Relaxed structures: NbNi9Ga2

Biaxial strain was applied to NbNi9Ga2 in the (001) plane. Positive strain is tensile. The atoms and the rest of the lattice relaxed, so that the only stress is the imposed one.

NbNi9Ga2 (P4/mmm), -2% biaxial strain in the (001) plane, relaxed in PBEsol (VASP):
{"group": "P4/mmm", "cell": {"a": 3.504, "c": 10.83}, "sites": [["Ga", "2g", 0, 0, 0.3385], ["Nb", "1a", 0, 0, 0], ["Ni", "1c", 0.5, 0.5, 0], ["Ni", "2e", 0, 0.5, 0.5], ["Ni", "2h", 0.5, 0.5, 0.3354], ["Ni", "4i", 0, 0.5, 0.1699]]}

NbNi9Ga2 (P4/mmm), -1% biaxial strain in the (001) plane, relaxed in PBEsol (VASP):
{"group": "P4/mmm", "cell": {"a": 3.54, "c": 10.699}, "sites": [["Ga", "2g", 0, 0, 0.3385], ["Nb", "1a", 0, 0, 0], ["Ni", "1c", 0.5, 0.5, 0], ["Ni", "2e", 0, 0.5, 0.5], ["Ni", "2h", 0.5, 0.5, 0.3358], ["Ni", "4i", 0, 0.5, 0.1701]]}

NbNi9Ga2 (P4/mmm), +1% biaxial strain in the (001) plane, relaxed in PBEsol (VASP):
{"group": "P4/mmm", "cell": {"a": 3.612, "c": 10.437}, "sites": [["Ga", "2g", 0, 0, 0.3387], ["Nb", "1a", 0, 0, 0], ["Ni", "1c", 0.5, 0.5, 0], ["Ni", "2e", 0, 0.5, 0.5], ["Ni", "2h", 0.5, 0.5, 0.3365], ["Ni", "4i", 0, 0.5, 0.1708]]}

NbNi9Ga2 (P4/mmm), +2% biaxial strain in the (001) plane, relaxed in PBEsol (VASP):
{"group": "P4/mmm", "cell": {"a": 3.648, "c": 10.302}, "sites": [["Ga", "2g", 0, 0, 0.3387], ["Nb", "1a", 0, 0, 0], ["Ni", "1c", 0.5, 0.5, 0], ["Ni", "2e", 0, 0.5, 0.5], ["Ni", "2h", 0.5, 0.5, 0.3368], ["Ni", "4i", 0, 0.5, 0.1711]]}

NbNi9Ga2 (P4/mmm), +2% biaxial strain in the (001) plane, other dimensions held, relaxed in PBEsol (VASP):
{"group": "P4/mmm", "cell": {"a": 3.648, "c": 10.568}, "sites": [["Ga", "2g", 0, 0, 0.3386], ["Nb", "1a", 0, 0, 0], ["Ni", "1c", 0.5, 0.5, 0], ["Ni", "2e", 0, 0.5, 0.5], ["Ni", "2h", 0.5, 0.5, 0.3363], ["Ni", "4i", 0, 0.5, 0.17]]}
